Relaxed structures: Bi2Sb2Se3Te3

Sheets with different numbers of (001) layers were taken from layered Bi2Sb2Se3Te3, stacked as in the bulk. Indices refer to the conventional cell of the ordered crystal (P2/m). Each sheet stands free in vacuum, and its atoms and in-plane lattice relaxed.

Bi2Sb2Se3Te3 (P2/m), relaxed in LDA (CP2K):
{"group": "P2/m", "cell": {"a": 7.208, "b": 4.188, "c": 9.986, "beta": 102.73}, "sites": [["Bi", "2n", 0.1071, 0.5, 0.7923], ["Sb", "2m", 0.3961, 0, 0.1893], ["Se", "1e", 0.5, 0.5, 0], ["Se", "2n", 0.286, 0.5, 0.3438], ["Te", "1a", 0, 0, 0], ["Te", "2m", 0.2272, 0, 0.6096]]}

A sheet of Bi2Sb2Se3Te3 (P2/m), 1 layer, relaxed in HSE06+D3 (VASP):
10
Lattice="7.2213 0 0 0 4.1769 0 0 0 20.7546" pbc="T T F"
Te 2.511 0 6.563
Se 5.933 2.088 7.02
Bi 1.245 2.088 8.334
Sb 4.789 0 8.483
Te 0 0 10.377
Se 3.611 2.088 10.377
Sb 2.432 0 12.272
Bi 5.976 2.088 12.421
Se 1.288 2.088 13.734
Te 4.71 0 14.192

A sheet of Bi2Sb2Se3Te3 (P2/m), 1 layer, relaxed in rVV10 (our DFT code):
10
Lattice="7.3718 0 0 0 4.2691 0 0 0 20.7546" pbc="T T F"
Te 2.549 0 6.48
Se 6.057 2.135 6.917
Bi 1.258 2.135 8.287
Sb 4.885 0 8.432
Te 0 0 10.377
Se 3.686 2.135 10.377
Sb 2.487 0 12.323
Bi 6.114 2.135 12.468
Se 1.315 2.135 13.837
Te 4.823 0 14.275

A sheet of Bi2Sb2Se3Te3 (P2/m), 1 layer, relaxed in r2SCAN+D3(BJ) (our DFT code):
10
Lattice="7.2368 0 0 0 4.1911 0 0 0 20.7546" pbc="T T F"
Te 2.506 0 6.54
Se 5.945 2.096 6.996
Bi 1.241 2.096 8.323
Sb 4.794 0 8.476
Te 0 0 10.377
Se 3.618 2.096 10.377
Sb 2.443 0 12.279
Bi 5.996 2.096 12.432
Se 1.291 2.096 13.758
Te 4.731 0 14.215

A sheet of Bi2Sb2Se3Te3 (P2/m), 1 layer, relaxed in LDA (CP2K):
10
Lattice="7.1642 0 0 0 4.1493 0 0 0 20.7546" pbc="T T F"
Te 2.48 0 6.572
Se 5.875 2.075 7.017
Bi 1.218 2.075 8.347
Sb 4.737 0 8.516
Te 0 0 10.377
Se 3.582 2.075 10.377
Sb 2.427 0 12.239
Bi 5.947 2.075 12.408
Se 1.289 2.075 13.738
Te 4.684 0 14.183

A sheet of Bi2Sb2Se3Te3 (P2/m), 2 layers, relaxed in HSE06+D3 (VASP):
20
Lattice="7.2224 0 0 0 4.1817 0 0 0 30.8092" pbc="T T F"
Te 2.496 0 6.512
Se 5.92 2.091 6.966
Bi 1.231 2.091 8.286
Sb 4.776 0 8.421
Te 7.208 0 10.324
Se 3.599 2.091 10.319
Sb 2.427 0 12.191
Bi 5.972 2.091 12.376
Se 1.291 2.091 13.668
Te 4.698 0 14.14
Te 0.287 0 16.67
Se 3.695 2.091 17.142
Bi 6.236 2.091 18.433
Sb 2.558 0 18.619
Te 5 0 20.486
Se 1.386 2.091 20.49
Sb 0.209 0 22.388
Bi 3.754 2.091 22.523
Se 6.288 2.091 23.844
Te 2.489 0 24.297

A sheet of Bi2Sb2Se3Te3 (P2/m), 2 layers, relaxed in rVV10 (our DFT code):
20
Lattice="7.3957 0 0 0 4.2853 0 0 0 30.8092" pbc="T T F"
Te 2.565 0 6.469
Se 6.091 2.143 6.904
Bi 1.28 2.143 8.276
Sb 4.919 0 8.396
Te 0.004 0 10.351
Se 3.707 2.143 10.356
Sb 2.505 0 12.265
Bi 6.147 2.143 12.448
Se 1.34 2.143 13.806
Te 4.835 0 14.248
Te 0.271 0 16.561
Se 3.765 2.143 17.004
Bi 6.354 2.143 18.361
Sb 2.6 0 18.544
Te 5.101 0 20.458
Se 1.398 2.143 20.453
Sb 0.187 0 22.414
Bi 3.825 2.143 22.533
Se 6.409 2.143 23.905
Te 2.54 0 24.341

A sheet of Bi2Sb2Se3Te3 (P2/m), 2 layers, relaxed in r2SCAN+D3(BJ) (our DFT code):
20
Lattice="7.2397 0 0 0 4.2001 0 0 0 30.8092" pbc="T T F"
Te 2.484 0 6.507
Se 5.931 2.1 6.958
Bi 1.227 2.1 8.296
Sb 4.781 0 8.421
Te 7.215 0 10.338
Se 3.603 2.1 10.332
Sb 2.432 0 12.2
Bi 5.989 2.1 12.405
Se 1.295 2.1 13.702
Te 4.705 0 14.175
Te 0.292 0 16.635
Se 3.702 2.1 17.108
Bi 6.248 2.1 18.404
Sb 2.565 0 18.609
Te 5.022 0 20.472
Se 1.394 2.1 20.477
Sb 0.216 0 22.388
Bi 3.77 2.1 22.513
Se 6.306 2.1 23.851
Te 2.514 0 24.303

A sheet of Bi2Sb2Se3Te3 (P2/m), 2 layers, relaxed in LDA (CP2K):
20
Lattice="7.1877 0 0 0 4.167 0 0 0 30.8092" pbc="T T F"
Te 2.483 0 6.728
Se 5.893 2.083 7.17
Bi 1.223 2.083 8.503
Sb 4.754 0 8.644
Te 7.18 0 10.517
Se 3.586 2.083 10.521
Sb 2.43 0 12.352
Bi 5.959 2.083 12.557
Se 1.294 2.083 13.881
Te 4.688 0 14.335
Te 0.273 0 16.474
Se 3.668 2.083 16.928
Bi 6.19 2.083 18.252
Sb 2.532 0 18.457
Te 4.97 0 20.292
Se 1.375 2.083 20.288
Sb 0.207 0 22.165
Bi 3.739 2.083 22.306
Se 6.256 2.083 23.639
Te 2.479 0 24.082
